Sc2AuCuGe2 (P3m1)

This crystal was modelled from Y2AuCuGe2 (P3m1) by replacing Y by Sc.

Method
PBEsol: plane-wave DFT, gave the structure
PET-OMAD-S: machine-learned potential, relaxed for itself

Computing times, on virtual CPUs of a shared AMD EPYC server
Method | k-points | One run
PBEsol | 9×9×5 | 36 s on 1 CPU
r2SCAN | 9×9×5 | 56 s on 1 CPU
HSE06 | 7×7×4 | 72 s on 2 CPUs
PET-OMAD-S | n/a | under 1 s on 1 CPU
One run is the wall time to compute the 6-atom cell from scratch, at fixed geometry with those k-points, plus any analysis of its bands, orbitals and charges, which differs between methods.

The plasma energy is the unscreened one, from the bands' slopes on the Fermi surface, which was sampled on a fine grid of its own, and not on the k-mesh. It is not the plasmon's energy, which is shifted by transitions between bands. Among metals that have been measured, Drude fits to optical data mostly come within 10% of such values for simple and noble metals. They are up to about 40% lower for transition metals and their compounds, and lower still for strongly correlated ones. The mean over directions is a root mean square, and can be far from the value in any one direction: here the values in the basal plane and along c differ by a factor of up to 1.7. Spin-orbit coupling can matter with Au: in tests on metals with 5d elements, it lowered the plasma energy by 5% typically and 17% at most. The product ρλ of resistivity and mean free path follows from the Fermi surface alone, which was sampled on a fine grid of its own, and not on the k-mesh. It assumes one mean free path λ for all electrons, and gives neither ρ nor λ by itself. The smaller it is, the less resistivity a thin film's or wire's surfaces add. As a guide to real films it is rough: among metals that have been measured, fits to resistivity against thickness match it for some, and are larger for most, at times tenfold. The mean over directions is a harmonic one, and can be far from the value in any one direction: here the values in the basal plane and along c differ by a factor of up to 2.1. Spin-orbit coupling can matter with Au: in tests on W and Pt, it raised ρλ by 10 to 25%.

Properties
Method | Formation energy (eV/atom) | Volume per atom (Å³) | Drude plasma energy (mean over directions), in eV | Resistivity times mean free path, ρλ (mean over directions), in 10⁻¹⁶ Ω m²
PBEsol | −0.744 | 17.10 | 1.61 | 74.9
PET-OMAD-S | −0.754 | 17.07 | n/a | n/a

It has no band gap in PBEsol, and the states at the Fermi level are mainly Sc d. It has none in HSE06 either.

Stability
At 0 K, PBEsol finds no imaginary vibration in a supercell of 192 atoms.

Structure
The crystal is trigonal (P3m1). Its primitive cell in POSCAR format:
Sc2AuCuGe2
1.0
4.2233 0 0
-2.1117 3.6575 0
0 0 6.6415
Cu Ge Sc Au
1 2 2 1
Direct
0.3333 0.6667 0.1979
0.3333 0.6667 0.8063
0.6667 0.3333 0.2779
0 0 0.0079
0 0 0.497
0.6667 0.3333 0.6937